Relaxed structures: CoNi3Si4

The outermost plane of Si on both faces of a (100) film of CoNi3Si4 was replaced by Al, Ge or Sn. The film has 16 atoms in its cell. They relaxed, at the in-plane lattice that an earlier step gave it.

A (100) film of CoNi3Si4, about 8 Å thick (on the ordered crystal's own axes), relaxed in PBE (VASP):
16
Lattice="7.7096 0 0 0 3.2823 0 0 0 19.8649" pbc="T T F"
Si 7.202 2.462 6.562
Si 3.98 2.462 7.238
Ni 5.61 0.821 7.302
Ni 1.657 2.462 7.39
Co 3.298 0.821 8.687
Si 1.026 0.821 8.858
Ni 7.087 2.462 8.874
Si 5.489 0.821 9.585
Si 3.644 2.462 10.28
Ni 2.046 0.821 10.991
Si 0.397 2.462 11.006
Co 5.834 2.462 11.178
Ni 7.476 0.821 12.475
Si 5.152 0.821 12.627
Ni 3.522 2.462 12.563
Si 1.931 0.821 13.303

A (100) film of CoNi3Si4, about 8 Å thick (on the ordered crystal's own axes), relaxed in RPBE (SIESTA):
16
Lattice="7.7096 0 0 0 3.2823 0 0 0 19.8649" pbc="T T F"
Si 7.199 2.462 6.478
Si 3.966 2.462 7.168
Ni 5.607 0.821 7.268
Ni 1.642 2.462 7.361
Co 3.294 0.821 8.677
Ni 7.079 2.462 8.835
Si 1.019 0.821 8.876
Si 5.481 0.821 9.578
Si 3.652 2.462 10.287
Ni 2.053 0.821 11.029
Si 0.404 2.462 10.989
Co 5.839 2.462 11.187
Ni 7.49 0.821 12.504
Ni 3.525 2.462 12.597
Si 5.166 0.821 12.697
Si 1.934 0.821 13.386

A (100) film of CoNi3Si4, about 8 Å thick (on the ordered crystal's own axes), with Al for the outermost Si, relaxed in PBE (VASP):
16
Lattice="7.7096 0 0 0 3.2823 0 0 0 19.7441" pbc="T T F"
Al 7.213 2.462 6.388
Ni 5.576 0.821 7.246
Si 4.011 2.462 7.185
Ni 1.713 2.462 7.383
Co 3.301 0.821 8.628
Si 1.018 0.821 8.808
Ni 7.105 2.462 8.804
Si 5.501 0.821 9.523
Si 3.631 2.462 10.221
Ni 2.028 0.821 10.94
Si 0.405 2.462 10.936
Co 5.832 2.462 11.116
Ni 7.42 0.821 12.361
Ni 3.556 2.462 12.498
Si 5.122 0.821 12.559
Al 1.919 0.821 13.356

A (100) film of CoNi3Si4, about 8 Å thick (on the ordered crystal's own axes), with Al for the outermost Si, relaxed in RPBE (SIESTA):
16
Lattice="7.7096 0 0 0 3.2823 0 0 0 19.7441" pbc="T T F"
Al 7.212 2.462 6.295
Si 3.989 2.462 7.095
Ni 5.577 0.821 7.213
Ni 1.691 2.462 7.349
Co 3.298 0.821 8.617
Si 1.015 0.821 8.828
Ni 7.094 2.462 8.769
Si 5.492 0.821 9.517
Si 3.641 2.462 10.227
Si 0.408 2.462 10.916
Ni 2.038 0.821 10.975
Co 5.834 2.462 11.127
Ni 7.441 0.821 12.395
Ni 3.556 2.462 12.531
Si 5.144 0.821 12.649
Al 1.921 0.821 13.449

A (100) film of CoNi3Si4, about 8 Å thick (on the ordered crystal's own axes), with Ge for the outermost Si, relaxed in PBE (VASP):
16
Lattice="7.7096 0 0 0 3.2823 0 0 0 19.7441" pbc="T T F"
Ge 7.229 2.462 6.337
Ni 5.571 0.821 7.242
Si 3.983 2.462 7.201
Ni 1.686 2.462 7.36
Co 3.292 0.821 8.651
Si 1.025 0.821 8.817
Ni 7.096 2.462 8.786
Si 5.493 0.821 9.51
Si 3.64 2.462 10.234
Si 0.398 2.462 10.927
Ni 2.037 0.821 10.959
Co 5.84 2.462 11.093
Ni 7.446 0.821 12.384
Si 5.149 0.821 12.543
Ni 3.562 2.462 12.503
Ge 1.903 0.821 13.407

A (100) film of CoNi3Si4, about 8 Å thick (on the ordered crystal's own axes), with Ge for the outermost Si, relaxed in RPBE (SIESTA):
16
Lattice="7.7096 0 0 0 3.2823 0 0 0 19.7441" pbc="T T F"
Ge 7.223 2.462 6.23
Si 3.97 2.462 7.132
Ni 5.562 0.821 7.209
Ni 1.668 2.462 7.331
Co 3.288 0.821 8.64
Si 1.016 0.821 8.832
Ni 7.088 2.462 8.753
Si 5.485 0.821 9.503
Si 3.647 2.462 10.241
Si 0.407 2.462 10.912
Ni 2.045 0.821 10.991
Co 5.845 2.462 11.104
Ni 7.465 0.821 12.413
Ni 3.57 2.462 12.535
Si 5.163 0.821 12.612
Ge 1.91 0.821 13.514

A (100) film of CoNi3Si4, about 8 Å thick (on the ordered crystal's own axes), with Sn for the outermost Si, relaxed in PBE (VASP):
16
Lattice="7.7096 0 0 0 3.2823 0 0 0 19.7441" pbc="T T F"
Sn 7.235 2.462 6.044
Ni 5.515 0.821 7.243
Si 3.984 2.462 7.221
Ni 1.717 2.462 7.405
Co 3.285 0.821 8.676
Si 1.018 0.821 8.838
Ni 7.104 2.462 8.757
Si 5.496 0.821 9.5
Si 3.636 2.462 10.244
Si 0.405 2.462 10.906
Ni 2.028 0.821 10.987
Co 5.848 2.462 11.068
Ni 7.416 0.821 12.339
Si 5.149 0.821 12.523
Ni 3.618 2.462 12.501
Sn 1.897 0.821 13.7

A (100) film of CoNi3Si4, about 8 Å thick (on the ordered crystal's own axes), with Sn for the outermost Si, relaxed in RPBE (SIESTA):
16
Lattice="7.7096 0 0 0 3.2823 0 0 0 19.7441" pbc="T T F"
Sn 7.229 2.462 5.936
Ni 5.52 0.821 7.215
Si 3.975 2.462 7.155
Ni 1.699 2.462 7.377
Co 3.28 0.821 8.662
Ni 7.094 2.462 8.727
Si 1.01 0.821 8.851
Si 5.487 0.821 9.495
Si 3.646 2.462 10.249
Si 0.413 2.462 10.893
Ni 2.038 0.821 11.017
Co 5.852 2.462 11.082
Ni 7.433 0.821 12.367
Ni 3.613 2.462 12.529
Si 5.157 0.821 12.589
Sn 1.903 0.821 13.808
